Computed properties of HgPb3S2Te2 (Cm)

HgPb3S2Te2 was modelled from CdZn3S2Te2 (R3m; itself made from ZnTe by substitution) by replacing Cd by Hg, then replacing Zn by Mn, then replacing Mn by Pb.

Our DFT code relaxed the cell in PBEsol, with our DFT code's soft PAW datasets, plane waves to 420 eV, Gaussian smearing of 0.1 eV. A copy was also relaxed with the hybrid HSE06 (our DFT code) and r2SCAN (our DFT code).

Computing times, on virtual CPUs of a shared AMD EPYC server
Method | k-points | One run
PBEsol (our DFT code) | 5×3×5 | 98 s on 2 CPUs
TASK (VASP) | 5×3×5 | not given
r2SCAN (our DFT code) | 5×3×5 | 77 s on 2 CPUs
HSE06 (our DFT code) | 5×3×5 | 3 min on 12 CPUs
HISS (our DFT code) | 5×3×5 | 97 s on 12 CPUs
One run is the wall time to compute the 16-atom cell from scratch, at fixed geometry with those k-points, plus any analysis of its bands, orbitals and charges, which differs between methods.

An atom moved by 1.0 Å as the cell relaxed, so its bonds may not be those that it was built with. The cell's proportions changed by 27% as it relaxed. To within 0.02 Å, the relaxed crystal has the higher symmetry R3m. In a test of crystals so near a higher symmetry, about one in twenty had stopped over 1 meV per atom short of its minimum. Spin-orbit coupling is left out of the properties listed below, though the crystal holds Hg, Pb and Te. The formation energy's elemental references include the S8 molecule.

data_HgPb3S2Te2
_symmetry_space_group_name_H-M 'Cm'
_symmetry_Int_Tables_number 8
_cell_length_a 8.31
_cell_length_b 4.787
_cell_length_c 13.336
_cell_angle_alpha 90
_cell_angle_beta 102.01
_cell_angle_gamma 90
loop_
_atom_site_label
_atom_site_fract_x
_atom_site_fract_y
_atom_site_fract_z
S1 0.5674 0 0.4218
S2 0.983 0 0.6681
Pb1 0.2386 0 0.4344
Pb2 0.6376 0 0.6314
Pb3 0.3661 0 0.8176
Hg1 0.81 0 0.1468
Te1 0.1616 0 0.203
Te2 0.7358 0 0.927

Property | PBEsol | HSE06 | r2SCAN
Band gap (eV) | 0.10 | 0.60 | 0.24
Formation energy (eV/atom) | −0.255 | −0.325 | −0.373
Volume per atom (Å³) | 32.43 | 34.27 | 33.95
Harmonic-mean electron mass (m_e) | n/a | 0.177 | n/a

The PBEsol gap is so narrow that the bands may be crossed or inverted. The machine-learned potential PET-OMat-S has no result, as it relaxes the crystal to another structure.

At 0 K, PBEsol finds it unstable, with imaginary vibration at the zone centre (down to 45i cm⁻¹).